Relaxed structures: YScTl2Te4

In YScTl2Te4, every Te atom was replaced by S or Se. Each began in the structure of YScTl2Te4, and the atoms and the lattice relaxed within its symmetry.

YScTl2Te4 (P2/m), relaxed in PBEsol (VASP):
{"group": "P2/m", "cell": {"a": 7.401, "b": 4.275, "c": 8.349, "beta": 107.16}, "sites": [["Sc", "1g", 0.5, 0, 0.5], ["Te", "2m", 0.2491, 0, 0.7155], ["Te", "2n", 0.2739, 0.5, 0.2902], ["Tl", "1a", 0, 0, 0], ["Tl", "1e", 0.5, 0.5, 0], ["Y", "1f", 0, 0.5, 0.5]]}

YScTl2Te4 (P2/m), relaxed in MS1 (VASP):
{"group": "P2/m", "cell": {"a": 7.593, "b": 4.38, "c": 8.438, "beta": 107.4}, "sites": [["Sc", "1g", 0.5, 0, 0.5], ["Te", "2m", 0.2478, 0, 0.7127], ["Te", "2n", 0.2746, 0.5, 0.293], ["Tl", "1a", 0, 0, 0], ["Tl", "1e", 0.5, 0.5, 0], ["Y", "1f", 0, 0.5, 0.5]]}

YScTl2Te4 (P2/m), relaxed in vdW-DF-cx (SIESTA):
{"group": "P2/m", "cell": {"a": 7.456, "b": 4.309, "c": 8.472, "beta": 107.04}, "sites": [["Sc", "1g", 0.5, 0, 0.5], ["Te", "2m", 0.2472, 0, 0.7125], ["Te", "2n", 0.2739, 0.5, 0.2929], ["Tl", "1a", 0, 0, 0], ["Tl", "1e", 0.5, 0.5, 0], ["Y", "1f", 0, 0.5, 0.5]]}

YScTl2S4 (P2/m), relaxed in PBEsol (VASP):
{"group": "P2/m", "cell": {"a": 6.673, "b": 3.854, "c": 7.687, "beta": 106.79}, "sites": [["S", "2m", 0.2453, 0, 0.6993], ["S", "2n", 0.2801, 0.5, 0.3057], ["Sc", "1g", 0.5, 0, 0.5], ["Tl", "1a", 0, 0, 0], ["Tl", "1e", 0.5, 0.5, 0], ["Y", "1f", 0, 0.5, 0.5]]}

YScTl2S4 (P2/m), relaxed in r2SCAN (VASP):
{"group": "P2/m", "cell": {"a": 6.772, "b": 3.911, "c": 7.816, "beta": 106.76}, "sites": [["S", "2m", 0.2437, 0, 0.696], ["S", "2n", 0.2807, 0.5, 0.3087], ["Sc", "1g", 0.5, 0, 0.5], ["Tl", "1a", 0, 0, 0], ["Tl", "1e", 0.5, 0.5, 0], ["Y", "1f", 0, 0.5, 0.5]]}

YScTl2Se4 (P2/m), relaxed in HSE06 (VASP):
{"group": "P2/m", "cell": {"a": 7.044, "b": 4.068, "c": 8.083, "beta": 106.88}, "sites": [["Sc", "1g", 0.5, 0, 0.5], ["Se", "2m", 0.2448, 0, 0.7006], ["Se", "2n", 0.2789, 0.5, 0.3045], ["Tl", "1a", 0, 0, 0], ["Tl", "1e", 0.5, 0.5, 0], ["Y", "1f", 0, 0.5, 0.5]]}

YScTl2Se4 (P2/m), relaxed in PBEsol (VASP):
{"group": "P2/m", "cell": {"a": 6.937, "b": 4.008, "c": 7.941, "beta": 106.9}, "sites": [["Sc", "1g", 0.5, 0, 0.5], ["Se", "2m", 0.2467, 0, 0.7058], ["Se", "2n", 0.2776, 0.5, 0.2995], ["Tl", "1a", 0, 0, 0], ["Tl", "1e", 0.5, 0.5, 0], ["Y", "1f", 0, 0.5, 0.5]]}

YScTl2Se4 (P2/m), relaxed in MS1 (VASP):
{"group": "P2/m", "cell": {"a": 7.099, "b": 4.098, "c": 8.072, "beta": 107.05}, "sites": [["Sc", "1g", 0.5, 0, 0.5], ["Se", "2m", 0.2449, 0, 0.7018], ["Se", "2n", 0.2781, 0.5, 0.3032], ["Tl", "1a", 0, 0, 0], ["Tl", "1e", 0.5, 0.5, 0], ["Y", "1f", 0, 0.5, 0.5]]}

YScTl2Se4 (P2/m), relaxed in vdW-DF-cx (SIESTA):
{"group": "P2/m", "cell": {"a": 6.995, "b": 4.041, "c": 8.049, "beta": 106.8}, "sites": [["Sc", "1g", 0.5, 0, 0.5], ["Se", "2m", 0.2451, 0, 0.703], ["Se", "2n", 0.278, 0.5, 0.302], ["Tl", "1a", 0, 0, 0], ["Tl", "1e", 0.5, 0.5, 0], ["Y", "1f", 0, 0.5, 0.5]]}
